Relaxed structures: ZrN

In ZrN, a fraction x of the Zr atoms was replaced by Ti. Every composition used one cell of 6 atoms with 3 of these sites, and the atoms and the lattice relaxed.

ZrN (I4/mmm), relaxed in PBE (VASP):
{"group": "I4/mmm", "cell": {"a": 3.249, "c": 4.598}, "sites": [["N", "2a", 0, 0, 0], ["Zr", "2b", 0, 0, 0.5]]}

TiN (I4/mmm), relaxed in PBE (VASP):
{"group": "I4/mmm", "cell": {"a": 3.004, "c": 4.251}, "sites": [["N", "2a", 0, 0, 0], ["Ti", "2b", 0, 0, 0.5]]}
